Relaxed structures: GaBr2

The outermost plane of Br on both faces of a (001) film of GaBr2 was replaced by Cl or I. The film has 24 atoms in its cell. They relaxed, at the in-plane lattice that an earlier step gave it.

A (001) film of GaBr2, about 10 Å thick, relaxed in rev-vdW-DF2 (Quantum ESPRESSO):
24
Lattice="7.4445 0 0 0 9.8189 0 0 0 22.0486" pbc="T T F"
Br 6.256 1.834 6.459
Br 4.911 7.984 6.459
Ga 5.583 0 7.765
Br 3.706 4.442 7.782
Br 0.016 5.377 7.782
Ga 1.033 2.441 8.542
Ga 2.689 7.378 8.542
Ga 5.583 4.909 9.133
Br 3.728 0.474 9.171
Br 7.439 9.345 9.171
Br 6.249 3.098 10.509
Br 4.918 6.721 10.509
Br 2.527 3.098 11.54
Br 1.195 6.721 11.54
Br 0.005 0.474 12.878
Ga 1.861 4.909 12.915
Br 3.717 9.345 12.878
Ga 4.755 2.441 13.507
Ga 6.411 7.378 13.507
Ga 1.861 0 14.284
Br 7.429 4.442 14.267
Br 3.738 5.377 14.267
Br 2.534 1.834 15.59
Br 1.189 7.984 15.59

A (001) film of GaBr2, about 10 Å thick, with Cl for the outermost Br, relaxed in rev-vdW-DF2 (Quantum ESPRESSO):
24
Lattice="7.4445 0 0 0 9.8189 0 0 0 21.9449" pbc="T T F"
Cl 6.198 1.738 6.579
Cl 4.969 8.08 6.579
Br 3.717 4.446 7.709
Br 0.006 5.373 7.709
Ga 5.583 0 7.779
Ga 0.999 2.439 8.459
Ga 2.723 7.38 8.459
Br 3.71 0.473 9.148
Ga 5.583 4.909 9.073
Br 0.012 9.346 9.148
Br 6.253 3.103 10.456
Br 4.914 6.716 10.456
Br 2.531 3.103 11.489
Br 1.191 6.716 11.489
Br 7.432 0.473 12.797
Br 3.734 9.346 12.797
Ga 1.861 4.909 12.872
Ga 4.721 2.439 13.486
Ga 6.446 7.38 13.486
Ga 1.861 0 14.166
Br 7.439 4.446 14.236
Br 3.728 5.373 14.236
Cl 2.475 1.738 15.366
Cl 1.247 8.08 15.366

A (001) film of GaBr2, about 10 Å thick, with I for the outermost Br, relaxed in rev-vdW-DF2 (Quantum ESPRESSO):
24
Lattice="7.4445 0 0 0 9.8189 0 0 0 21.9449" pbc="T T F"
I 6.367 1.954 6.13
I 4.8 7.865 6.13
Ga 5.583 0 7.586
Br 3.693 4.411 7.777
Br 0.029 5.408 7.777
Ga 1.082 2.434 8.526
Ga 2.64 7.385 8.526
Br 3.753 0.479 9.048
Br 7.413 9.34 9.048
Ga 5.583 4.909 9.103
Br 6.252 3.085 10.457
Br 4.915 6.734 10.457
Br 2.529 3.085 11.488
Br 1.193 6.734 11.488
Ga 1.861 4.909 12.842
Br 0.031 0.479 12.897
Br 3.691 9.34 12.897
Ga 4.805 2.434 13.419
Ga 6.362 7.385 13.419
Br 7.415 4.411 14.168
Br 3.752 5.408 14.168
Ga 1.861 0 14.359
I 2.645 1.954 15.815
I 1.077 7.865 15.815
